Computed properties of Mg2Cd2HgTe3Se2 (C2)

This crystal was built from Mg2Cd2HgTe5 (C2; itself made from CdTe by substitution) by replacing 40% of the Te by Se in an ordered pattern.

We optimised the atoms and lattice with plane-wave r2SCAN in our DFT code, keeping the symmetry. We then ran the hybrid HSE06@PBE (GPAW) on the result. For comparison we relaxed it with PBEsol (our DFT code).

Computing times, on virtual CPUs of a shared Intel Xeon (Granite Rapids) server
Method | k-points | One run
r2SCAN (our DFT code) | 5×5×4 | 2.8 min on 4 CPUs
r2SCAN (GPAW) | 5×5×4 | not given
PBEsol (our DFT code) | 5×5×4 | 3.9 min on 2 CPUs
HSE06@PBE (GPAW) | 3×3×2 | not given
One run is the wall time to compute the 10-atom cell from scratch, at fixed geometry with those k-points, plus any analysis of its bands, orbitals and charges, which differs between methods.

Spin-orbit coupling is left out of the properties listed below, though the crystal holds Hg and Te.

Property | r2SCAN | HSE06@PBE | PBEsol
Band gap (eV) | 1.38 | 1.64 | 0.86
Formation energy (eV/atom) | −0.764 | n/a | −0.582
Volume per atom (Å³) | 31.92 | n/a | 31.24
Harmonic-mean electron mass (m_e) | 0.136 | n/a | n/a
Harmonic-mean hole mass (m_e) | 0.31 | n/a | n/a

In r2SCAN the gap is direct; the valence edge is mainly Te p and Se p.

At 0 K, PBEsol finds no imaginary vibration at the zone centre. Its r2SCAN energy of mixing from Mg2Cd2HgTe5 and Mg2Cd2HgSe5 in the C2 structure is +22 meV/atom.

The crystal is monoclinic, C2 (No. 5), with a = 14.153 Å, b = 6.341 Å, c = 10.021 Å, β = 134.8°. Its sites are Mg 4c (0.0885, 0.615, 0.2952); Cd 4c (0.2019, 0.098, 0.0917); Te 4c (0.2003, 0.349, 0.5983), 2a (0, 0.358, 0); Se 4c (0.3980, 0.344, 0.1964); Hg 2b (0, 0.079, 1/2). Mg has 1 Se at 2.57 and 3 Te at 2.78 to 2.79 Å; Cd has 2 Se at 2.67 to 2.68 and 2 Te at 2.83 Å; Hg has 2 Se at 2.72 and 2 Te at 2.83 Å.